Relaxed structures: SnMoS4

In SnMoS4, every S atom was replaced by Se or Te. Each began in the structure of SnMoS4, and the atoms and the lattice relaxed within its symmetry.

SnMoS4 (P2/m), unstable to distortion according to a learned potential, relaxed in vdW-DF (SIESTA):
{"group": "P2/m", "cell": {"a": 5.955, "b": 3.568, "c": 6.67, "beta": 92.3}, "sites": [["Mo", "1a", 0, 0, 0], ["S", "2m", 0.2463, 0, 0.2984], ["S", "2n", 0.2388, 0.5, 0.854], ["Sn", "1f", 0, 0.5, 0.5]]}

SnMoSe4 (P2/m), unstable to distortion according to a learned potential, relaxed in vdW-DF (SIESTA):
{"group": "P2/m", "cell": {"a": 6.306, "b": 3.73, "c": 7.039, "beta": 92.46}, "sites": [["Mo", "1a", 0, 0, 0], ["Se", "2m", 0.2522, 0, 0.2972], ["Se", "2n", 0.2431, 0.5, 0.8523], ["Sn", "1f", 0, 0.5, 0.5]]}

SnMoTe4 (P2/m), unstable to distortion according to a learned potential, relaxed in vdW-DF (SIESTA):
{"group": "P2/m", "cell": {"a": 6.698, "b": 3.884, "c": 7.748, "beta": 94.68}, "sites": [["Mo", "1a", 0, 0, 0], ["Sn", "1f", 0, 0.5, 0.5], ["Te", "2m", 0.2628, 0, 0.2967], ["Te", "2n", 0.2463, 0.5, 0.8546]]}

SnMoSe4 (P2/m), held on the lattice of SnMoS4, relaxed in vdW-DF (SIESTA):
{"group": "P2/m", "cell": {"a": 5.951, "b": 3.569, "c": 6.67, "beta": 92.44}, "sites": [["Mo", "1a", 0, 0, 0], ["Se", "2m", 0.2745, 0, 0.3046], ["Se", "2n", 0.2637, 0.5, 0.8488], ["Sn", "1f", 0, 0.5, 0.5]]}
